Relaxed structures: Mg2Cd2SeTe3

In Mg2Cd2SeTe3, one Cd atom in 8 (next to 4 Te) was replaced by V, In or Hg. All runs used one cell of 32 atoms, in which the atoms and the lattice relaxed.

Mg2Cd2SeTe3 (R3m), relaxed in r2SCAN:
{"group": "R3m", "cell": {"a": 4.532, "c": 44.19}, "sites": [["Cd", "3a", 0, 0, 0.5038], ["Cd", "3a", 0, 0, 0.9982], ["Mg", "3a", 0, 0, 0.2462], ["Mg", "3a", 0, 0, 0.7517], ["Se", "3a", 0, 0, 0.188], ["Te", "3a", 0, 0, 0.4396], ["Te", "3a", 0, 0, 0.6884], ["Te", "3a", 0, 0, 0.9342]]}

V substituting for Cd (next to 4 Te) in Mg2Cd2SeTe3 (R3m), 1 in 8, spin-polarized, relaxed in r2SCAN (doubtful: the run may have ended in a false, metastable or unconverged electronic or spin state):
{"group": "R3m", "cell": {"a": 9.055, "c": 44.001}, "sites": [["Cd", "3a", 0, 0, 0.0044], ["Cd", "9b", 0, 0.5, 0.0038], ["Cd", "9b", 0.1672, 0.3344, 0.831], ["Mg", "3a", 0, 0, 0.2518], ["Mg", "3a", 0, 0, 0.7459], ["Mg", "9b", 0.1668, 0.3336, 0.5846], ["Mg", "9b", 0.169, 0.338, 0.08], ["Se", "3a", 0, 0, 0.6876], ["Se", "9b", 0.1674, 0.3347, 0.0216], ["Te", "3a", 0, 0, 0.1884], ["Te", "3a", 0, 0, 0.438], ["Te", "3a", 0, 0, 0.9394], ["Te", "9b", 0.0069, 0.5035, 0.1872], ["Te", "9b", 0.1668, 0.3335, 0.7671], ["Te", "9b", 0.1669, 0.3339, 0.2726], ["V", "3a", 0, 0, 0.5007]]}

V substituting for Cd (next to 4 Te) in Mg2Cd2SeTe3 (R3m), 1 in 8, spin-polarized, relaxed in PBEsol:
{"group": "R3m", "cell": {"a": 8.983, "c": 43.728}, "sites": [["Cd", "3a", 0, 0, 0.0043], ["Cd", "9b", 0.0001, 0.5, 0.004], ["Cd", "9b", 0.167, 0.334, 0.8312], ["Mg", "3a", 0, 0, 0.2518], ["Mg", "3a", 0, 0, 0.7458], ["Mg", "9b", 0.0006, 0.5003, 0.2511], ["Mg", "9b", 0.1688, 0.3376, 0.0799], ["Se", "3a", 0, 0, 0.6873], ["Se", "9b", 0.1673, 0.3345, 0.0212], ["Te", "3a", 0, 0, 0.1882], ["Te", "3a", 0, 0, 0.4388], ["Te", "3a", 0, 0, 0.9394], ["Te", "9b", 0, 0.5, 0.4342], ["Te", "9b", 0.011, 0.5055, 0.1868], ["Te", "9b", 0.1669, 0.3338, 0.273], ["V", "3a", 0, 0, 0.5003]]}

In substituting for Cd (next to 4 Te) in Mg2Cd2SeTe3 (R3m), 1 in 8, relaxed in r2SCAN:
{"group": "R3m", "cell": {"a": 9.098, "c": 44.336}, "sites": [["Cd", "3a", 0, 0, 0.5043], ["Cd", "9b", 0.0002, 0.5001, 0.5043], ["Cd", "9b", 0.1683, 0.3367, 0.3308], ["In", "3a", 0, 0, 0.9986], ["Mg", "3a", 0, 0, 0.2456], ["Mg", "3a", 0, 0, 0.7522], ["Mg", "9b", 0.0021, 0.5011, 0.2452], ["Mg", "9b", 0.1672, 0.3343, 0.0861], ["Se", "3a", 0, 0, 0.1877], ["Se", "9b", 0.0001, 0.5, 0.1876], ["Te", "3a", 0, 0, 0.4401], ["Te", "3a", 0, 0, 0.6886], ["Te", "3a", 0, 0, 0.9326], ["Te", "9b", 0.0001, 0.5, 0.934], ["Te", "9b", 0.0001, 0.5001, 0.4397], ["Te", "9b", 0.171, 0.3421, 0.0224]]}

In substituting for Cd (next to 4 Te) in Mg2Cd2SeTe3 (R3m), 1 in 8, relaxed in PBEsol:
{"group": "R3m", "cell": {"a": 9.036, "c": 44.025}, "sites": [["Cd", "3a", 0, 0, 0.0045], ["Cd", "9b", 0.0004, 0.5002, 0.0044], ["Cd", "9b", 0.1686, 0.3372, 0.8308], ["In", "3a", 0, 0, 0.499], ["Mg", "3a", 0, 0, 0.2522], ["Mg", "3a", 0, 0, 0.7454], ["Mg", "9b", 0.002, 0.501, 0.7452], ["Mg", "9b", 0.1671, 0.3343, 0.586], ["Se", "3a", 0, 0, 0.6873], ["Se", "9b", 0.1668, 0.3335, 0.0206], ["Te", "3a", 0, 0, 0.1884], ["Te", "3a", 0, 0, 0.4334], ["Te", "3a", 0, 0, 0.9403], ["Te", "9b", 0.0002, 0.5001, 0.9399], ["Te", "9b", 0.0002, 0.5001, 0.4342], ["Te", "9b", 0.1713, 0.3426, 0.5221]]}

Hg substituting for Cd (next to 4 Te) in Mg2Cd2SeTe3 (R3m), 1 in 8, relaxed in r2SCAN:
{"group": "R3m", "cell": {"a": 9.067, "c": 44.181}, "sites": [["Cd", "3a", 0, 0, 0.0038], ["Cd", "9b", 0.0001, 0.5, 0.0038], ["Cd", "9b", 0.1669, 0.3338, 0.8314], ["Hg", "3a", 0, 0, 0.4982], ["Mg", "3a", 0, 0, 0.2516], ["Mg", "3a", 0, 0, 0.7461], ["Mg", "9b", 0.0002, 0.5001, 0.7462], ["Mg", "9b", 0.0003, 0.5001, 0.2517], ["Se", "3a", 0, 0, 0.688], ["Se", "9b", 0.1667, 0.3334, 0.0213], ["Te", "3a", 0, 0, 0.1884], ["Te", "3a", 0, 0, 0.4341], ["Te", "3a", 0, 0, 0.9396], ["Te", "9b", 0.0001, 0.5, 0.4342], ["Te", "9b", 0.0001, 0.5001, 0.9396], ["Te", "9b", 0.1674, 0.3348, 0.5218]]}

Hg substituting for Cd (next to 4 Te) in Mg2Cd2SeTe3 (R3m), 1 in 8, relaxed in PBEsol:
{"group": "R3m", "cell": {"a": 9.003, "c": 43.897}, "sites": [["Cd", "3a", 0, 0, 0.0039], ["Cd", "9b", 0.0001, 0.5, 0.0039], ["Cd", "9b", 0.1669, 0.3338, 0.8315], ["Hg", "3a", 0, 0, 0.4985], ["Mg", "3a", 0, 0, 0.2515], ["Mg", "3a", 0, 0, 0.7461], ["Mg", "9b", 0.0001, 0.5, 0.7462], ["Mg", "9b", 0.0002, 0.5001, 0.2516], ["Se", "3a", 0, 0, 0.6876], ["Se", "9b", 0.1667, 0.3334, 0.021], ["Te", "3a", 0, 0, 0.1881], ["Te", "3a", 0, 0, 0.4345], ["Te", "3a", 0, 0, 0.9398], ["Te", "9b", 0.0001, 0.5, 0.4345], ["Te", "9b", 0.0001, 0.5001, 0.9399], ["Te", "9b", 0.1675, 0.3349, 0.5215]]}
